Relaxed structures: Al5GaAs6

Films of Al5GaAs6 with (10-10) faces were cut to different thicknesses. Each has the bulk's composition, and bare surfaces. Indices refer to the conventional cell of the ordered crystal (P31m). On the hexagonal axes of the simpler crystal in which Al and Ga aren't told apart, (10-10) is of the type {11-20}. The in-plane lattice was held at the bulk's, and all atoms relaxed.

Al5GaAs6 (P31m), relaxed in PBE:
{"group": "P31m", "cell": {"a": 7.003, "c": 6.648}, "sites": [["Al", "2b", "1/3", "2/3", 0.5001], ["Al", "3c", 0, 0.3336, 0.0006], ["As", "1a", 0, 0, 0.124], ["As", "2b", "1/3", "2/3", 0.126], ["As", "3c", 0, 0.3341, 0.6262], ["Ga", "1a", 0, 0, 0.4994]]}

The (10-10) surface of Al5GaAs6 (P31m), 6.1 Å film, relaxed in PBE:
12
Lattice="7.0026 0 0 0 6.6482 0 0 0 17.0528" pbc="T T F"
As 2.185 0.873 6.292
As 4.818 4.196 6.279
Al 2.709 3.165 6.912
Al 4.29 6.488 6.913
Al 1.281 0.166 8.526
As 5.849 0.917 8.526
Ga 5.718 3.477 8.526
As 1.162 4.262 8.526
Al 2.709 3.165 10.14
Al 4.29 6.488 10.14
As 2.185 0.873 10.761
As 4.818 4.196 10.773

The (10-10) surface of Al5GaAs6 (P31m), 12.1 Å film, relaxed in PBE:
24
Lattice="7.0026 0 0 0 6.6482 0 0 0 23.1172" pbc="T T F"
As 2.218 0.833 6.293
As 4.785 4.158 6.293
Al 2.728 3.095 7.006
Al 4.268 6.42 7.012
Al 1.216 0.078 8.429
Ga 5.788 3.391 8.439
As 5.855 0.874 8.528
As 1.155 4.216 8.521
As 2.333 0.889 10.513
As 4.667 4.215 10.528
Al 4.68 0.064 10.576
Al 2.323 3.385 10.567
Al 1.179 0.064 12.541
Al 5.824 3.385 12.55
As 5.834 0.889 12.604
As 1.166 4.215 12.589
As 2.353 0.874 14.589
As 4.656 4.216 14.596
Al 4.718 0.078 14.688
Ga 2.286 3.391 14.678
Al 6.229 3.095 16.111
Al 0.767 6.42 16.105
As 5.719 0.833 16.824
As 1.284 4.158 16.824

The (10-10) surface of Al5GaAs6 (P31m), 18.2 Å film, relaxed in PBE:
36
Lattice="7.0026 0 0 0 6.6482 0 0 0 29.1816" pbc="T T F"
As 2.215 0.816 6.297
As 4.786 4.14 6.295
Al 2.728 3.078 7.005
Al 4.268 6.403 7.008
Al 1.218 0.062 8.437
Ga 5.785 3.375 8.445
As 5.855 0.858 8.521
As 1.155 4.2 8.519
As 2.328 0.87 10.527
As 4.671 4.196 10.538
Al 4.675 0.043 10.562
Al 2.328 3.365 10.56
Al 1.172 0.041 12.558
As 5.841 0.875 12.578
Al 5.831 3.361 12.563
As 1.16 4.201 12.573
Al 4.668 0.035 14.591
As 2.334 0.858 14.591
Ga 2.339 3.352 14.591
As 4.674 4.197 14.591
Al 1.172 0.041 16.623
As 5.841 0.875 16.603
Al 5.831 3.361 16.619
As 1.16 4.201 16.608
Al 4.675 0.043 18.619
Al 2.328 3.365 18.622
As 4.671 4.196 18.643
As 2.328 0.87 18.655
Al 1.218 0.062 20.745
As 5.855 0.858 20.66
Ga 5.785 3.375 20.737
As 1.155 4.2 20.662
Al 2.728 3.078 22.176
Al 4.268 6.403 22.174
As 2.215 0.816 22.884
As 4.786 4.14 22.886
